Relaxed structures: HfZr4N5

One point defect at a time was put into HfZr4N5: Zr vacancy (site 1 of 2); Zr vacancy (site 2 of 2). The perfect cell has 30 atoms. Its lattice was held, and the atoms relaxed.

HfZr4N5 (C2/m), relaxed in PBE (Quantum ESPRESSO):
{"group": "C2/m", "cell": {"a": 10.774, "b": 3.236, "c": 7.95, "beta": 119.55}, "sites": [["Hf", "2d", 0, 0.5, 0.5], ["N", "2b", 0, 0.5, 0], ["N", "4i", 0.0972, 0, 0.4034], ["N", "4i", 0.1968, 0.5, 0.7947], ["Zr", "4i", 0.1012, 0, 0.9022], ["Zr", "4i", 0.1978, 0.5, 0.2978]]}

A neutral Zr vacancy (site 1 of 2) in HfZr4N5 (C2/m), 30-atom cell, relaxed in PBE (Quantum ESPRESSO):
29
Lattice="5.3871 -4.854 -0.0011 5.3871 4.854 -0.0011 -3.9193 0 6.9165" pbc="T T T"
N 5.332 -3.298 0.037
N 5.332 0.062 0.037
Zr 3.966 -1.618 0.629
Zr 9.202 -0.065 0.654
Zr 3.815 1.683 0.655
N 2.458 -0.003 1.418
N 7.845 1.621 1.417
N 7.846 -1.618 1.517
Zr 0.937 -1.618 1.991
Zr 6.354 -0.031 2.019
Zr 0.967 1.649 2.02
N 4.859 -1.618 2.785
N -0.524 -0.007 2.783
N 4.863 1.625 2.782
Hf 3.428 -3.204 3.507
Hf 3.428 -0.032 3.507
Hf 3.468 3.236 3.527
N 1.992 -1.618 4.029
N 7.387 -0.003 4.118
N 2 1.621 4.119
Zr 5.848 -1.618 4.895
Zr 0.591 -0.068 4.877
Zr 5.978 1.686 4.876
N -0.992 -1.618 5.527
N 4.456 0.059 5.466
N -0.931 1.559 5.467
Zr -2.453 0.071 6.237
Zr 2.934 1.547 6.236
N 1.457 3.236 6.891

A neutral Zr vacancy (site 2 of 2) in HfZr4N5 (C2/m), 30-atom cell, relaxed in PBE (Quantum ESPRESSO):
29
Lattice="5.3871 -4.854 -0.0011 5.3871 4.854 -0.0011 -3.9193 0 6.9165" pbc="T T T"
Zr 4.009 -1.675 0.701
Zr 9.397 0.057 0.7
Zr 3.874 1.618 0.721
N 7.904 -1.556 1.375
N 2.517 -0.062 1.376
N 7.855 1.618 1.438
Zr 0.965 -1.546 2.068
Zr 6.353 -0.072 2.067
N 4.803 -1.554 2.818
N -0.584 -0.064 2.82
N 4.835 1.618 2.766
Hf 3.485 -3.236 3.41
Hf 3.332 0.047 3.431
Hf 3.332 3.189 3.431
N 1.997 -1.621 4.136
N 7.384 0.003 4.135
N 2 1.618 4.23
Zr 5.882 -1.638 4.814
Zr 0.495 0.02 4.815
Zr 5.857 1.618 4.771
N -0.991 -1.624 5.508
N 4.397 0.006 5.507
N -0.993 1.618 5.506
Zr 2.936 -1.644 6.274
Zr -2.451 0.026 6.275
Zr 2.979 1.618 6.299
N 1.473 -3.236 6.825
N 1.469 0.007 6.906
N 1.469 3.229 6.906
